Relaxed structures: GeSiO4

Films of GeSiO4 with (110) faces were cut to different thicknesses. Each has the bulk's composition, and bare surfaces. Indices refer to the conventional cell of the ordered crystal (I41md). On the tetragonal axes of the simpler crystal in which Si and Ge aren't told apart, (110) is of the type {100}. The in-plane lattice was held at the bulk's, and all atoms relaxed.

GeSiO4 (I41md), relaxed in PBEsol (GPAW):
{"group": "I4_1md", "cell": {"a": 6.117, "c": 5.591}, "sites": [["Ge", "4a", 0, 0, 0.9999], ["O", "8b", 0, 0.1918, 0.2617], ["O", "8b", 0, 0.1949, 0.7386], ["Si", "4a", 0, 0, 0.4994]]}

The (110) surface of GeSiO4 (I41md), 4.3 Å film, relaxed in PBEsol (GPAW):
12
Lattice="5.15 -0.0016 0 -2.1134 4.6963 0 0 0 16.8358" pbc="T T F"
O 2.779 1.645 6.434
O -0.969 3.842 6.404
Ge 2.392 0.106 7.311
Si 3.934 2.461 7.398
O 0.465 2.945 7.982
O 4.14 0.737 8.084
O 3.084 3.085 8.752
O 1.521 0.597 8.854
Si 4.991 0.113 9.438
Ge 1.335 2.454 9.525
O 0.088 1.493 10.432
O 1.723 3.993 10.402

The (110) surface of GeSiO4 (I41md), 6.5 Å film, relaxed in PBEsol (GPAW):
18
Lattice="5.15 -0.0016 0 -2.1134 4.6963 0 0 0 18.9911" pbc="T T F"
O 2.876 1.592 6.421
O -0.858 3.764 6.387
Ge 2.501 0.043 7.29
Si 4.024 2.398 7.4
O 0.505 2.932 8.043
O 4.18 0.69 8.13
O 1.484 0.623 8.719
O 3.072 3.088 8.699
Si 0.006 0.01 9.496
Ge 1.514 2.34 9.496
O -0.04 1.609 10.272
O 1.557 4.068 10.292
O 2.467 1.663 10.948
O -1.085 4.095 10.861
Si 0.537 4.654 11.591
Ge -0.986 2.299 11.701
O 3.785 0.761 12.604
O 0.273 3.276 12.57

The (110) surface of GeSiO4 (I41md), 8.6 Å film, relaxed in PBEsol (GPAW):
24
Lattice="5.15 -0.0016 0 -2.1134 4.6963 0 0 0 21.1463" pbc="T T F"
O 2.835 1.617 6.408
O -0.905 3.794 6.373
Ge 2.449 0.074 7.283
Si 3.979 2.429 7.386
O 0.458 2.962 8.03
O 4.121 0.728 8.137
O 1.425 0.655 8.703
O 3.032 3.122 8.684
Si 5.096 0.04 9.481
Ge 1.47 2.377 9.485
O -0.028 1.611 10.303
O 1.551 4.061 10.312
O 2.547 1.611 10.843
O -1.024 4.062 10.834
Si 2.521 0.041 11.665
Ge 4.045 2.376 11.662
O 4 0.654 12.443
O 0.457 3.122 12.463
O 1.546 0.729 13.01
O 3.033 2.961 13.116
Si 1.404 2.43 13.76
Ge 5.024 0.073 13.863
O 0.26 1.618 14.738
O 1.67 3.794 14.774
